Relaxed structures: In2O3

Films of In2O3 with (0001) faces were cut to different thicknesses. Each has the bulk's composition, and bare surfaces. The in-plane lattice was held at the bulk's, and all atoms relaxed.

The (0001) surface of In2O3 (R-3c), 4.9 Å film, relaxed in PBEsol (SIESTA):
10
Lattice="5.5667 0 0 -2.7833 4.8209 0 0 0 17.2194" pbc="T T F"
In 0 3.214 7.062
O 3.782 0.123 7.365
O 0.999 1.484 7.365
O 3.57 3.214 7.365
In 0 0 8.61
In 2.783 1.607 8.61
O 1.785 0.123 9.855
O 4.568 1.484 9.855
O 1.997 3.214 9.855
In 0 3.214 10.158

The (0001) surface of In2O3 (R-3c), 7.4 Å film, relaxed in PBEsol (SIESTA):
15
Lattice="5.5667 0 0 -2.7833 4.8209 0 0 0 19.6804" pbc="T T F"
O 3.711 0.17 7.376
O 1.076 1.522 7.376
O 3.564 3.128 7.376
In 0 3.214 7.584
In 0 0 8.332
In 2.783 1.607 8.689
O 1.762 0 9.84
O -0.881 1.526 9.84
O 1.902 3.295 9.84
In 0 3.214 10.991
In 0 0 11.348
In 2.783 1.607 12.097
O 0.78 1.692 12.305
O -1.708 3.299 12.305
O 0.927 4.65 12.305

The (0001) surface of In2O3 (R-3c), 9.8 Å film, relaxed in PBEsol (SIESTA):
20
Lattice="5.5667 0 0 -2.7833 4.8209 0 0 0 22.1415" pbc="T T F"
O 3.665 0.201 7.376
O 1.125 1.546 7.376
O 3.56 3.074 7.376
In 0 3.214 7.526
In 0 0 8.215
In 2.783 1.607 8.808
O -0.798 1.51 9.784
O 1.875 3.375 9.784
O -1.077 4.757 9.784
In 0 3.214 10.867
In 0 0 11.275
O 0.798 1.704 12.358
O -1.707 3.278 12.358
O 0.908 4.66 12.358
In 2.783 1.607 13.334
In 0 3.214 13.927
In 0 0 14.615
O 2.007 0.14 14.766
O 4.442 1.668 14.766
O 1.901 3.013 14.766

The (0001) surface of In2O3 (R-3c), 12.3 Å film, relaxed in r2SCAN (VASP):
25
Lattice="5.5185 0 0 -2.7592 4.7791 0 0 0 24.6026" pbc="T T F"
In 0 3.186 7.265
O 3.663 0.176 7.399
O 1.08 1.519 7.399
O 3.535 3.084 7.399
In 0 0 8.343
In 2.759 1.593 8.79
O -0.837 1.454 9.837
O 1.919 3.328 9.837
O -1.082 4.777 9.837
In 0 3.186 10.767
In 0 0 11.408
O 0.824 1.759 12.301
O -1.648 3.186 12.301
O 0.824 4.613 12.301
In 2.759 1.593 13.194
In 0 3.186 13.836
O 1.922 0.14 14.766
O 4.436 1.595 14.766
O 1.919 3.045 14.766
In 0 0 15.813
In 2.759 1.593 16.26
O 3.839 0.074 17.204
O 0.904 1.417 17.204
O 3.535 3.288 17.204
In 0 3.186 17.337

The (0001) surface of In2O3 (R-3c), 12.3 Å film, relaxed in PBEsol (SIESTA):
25
Lattice="5.5667 0 0 -2.7833 4.8209 0 0 0 24.6026" pbc="T T F"
O 3.681 0.196 7.384
O 1.112 1.535 7.384
O 3.557 3.09 7.384
In 0 3.214 7.385
In 0 0 8.301
In 2.783 1.607 8.813
O -0.831 1.461 9.828
O 1.933 3.371 9.828
O -1.103 4.81 9.828
In 0 3.214 10.757
In 0 0 11.415
O 0.826 1.783 12.301
O -1.653 3.214 12.301
O 0.826 4.645 12.301
In 2.783 1.607 13.188
In 0 3.214 13.846
O 1.953 0.146 14.774
O 4.464 1.618 14.774
O 1.933 3.057 14.774
In 0 0 15.789
In 2.783 1.607 16.301
O 3.895 0.072 17.219
O 0.898 1.411 17.219
In 0 3.214 17.218
O 3.557 3.337 17.219
